Relaxed structures: BaTiO3

A uniaxial stress strained BaTiO3 along [010]. Positive strain is tensile. The atoms and the rest of the lattice relaxed, so that the only stress is the imposed one.

BaTiO3 (Amm2), +1% uniaxial strain along [010], relaxed in PBE (VASP):
{"group": "Amm2", "cell": {"a": 3.964, "b": 5.866, "c": 5.878}, "sites": [["Ba", "2a", 0, 0, 0.0088], ["O", "2a", 0, 0, 0.4825], ["O", "4e", 0.5, 0.2391, 0.7309], ["Ti", "2b", 0.5, 0, 0.5268]]}

BaTiO3 (Amm2), +2% uniaxial strain along [010], relaxed in PBE (VASP):
{"group": "Amm2", "cell": {"a": 3.945, "b": 5.924, "c": 5.9}, "sites": [["Ba", "2a", 0, 0, 0.01], ["O", "2a", 0, 0, 0.4807], ["O", "4e", 0.5, 0.2373, 0.7303], ["Ti", "2b", 0.5, 0, 0.5285]]}

BaTiO3 (Amm2), +3% uniaxial strain along [010], relaxed in PBE (VASP):
{"group": "Amm2", "cell": {"a": 3.926, "b": 5.982, "c": 5.924}, "sites": [["Ba", "2a", 0, 0, 0.0113], ["O", "2a", 0, 0, 0.4787], ["O", "4e", 0.5, 0.2353, 0.7298], ["Ti", "2b", 0.5, 0, 0.5303]]}

BaTiO3 (Amm2), +3% uniaxial strain along [010], other dimensions held, relaxed in PBE (VASP):
{"group": "Amm2", "cell": {"a": 3.982, "b": 5.982, "c": 5.86}, "sites": [["Ba", "2a", 0, 0, 0.0097], ["O", "2a", 0, 0, 0.4817], ["O", "4e", 0.5, 0.2362, 0.73], ["Ti", "2b", 0.5, 0, 0.5284]]}
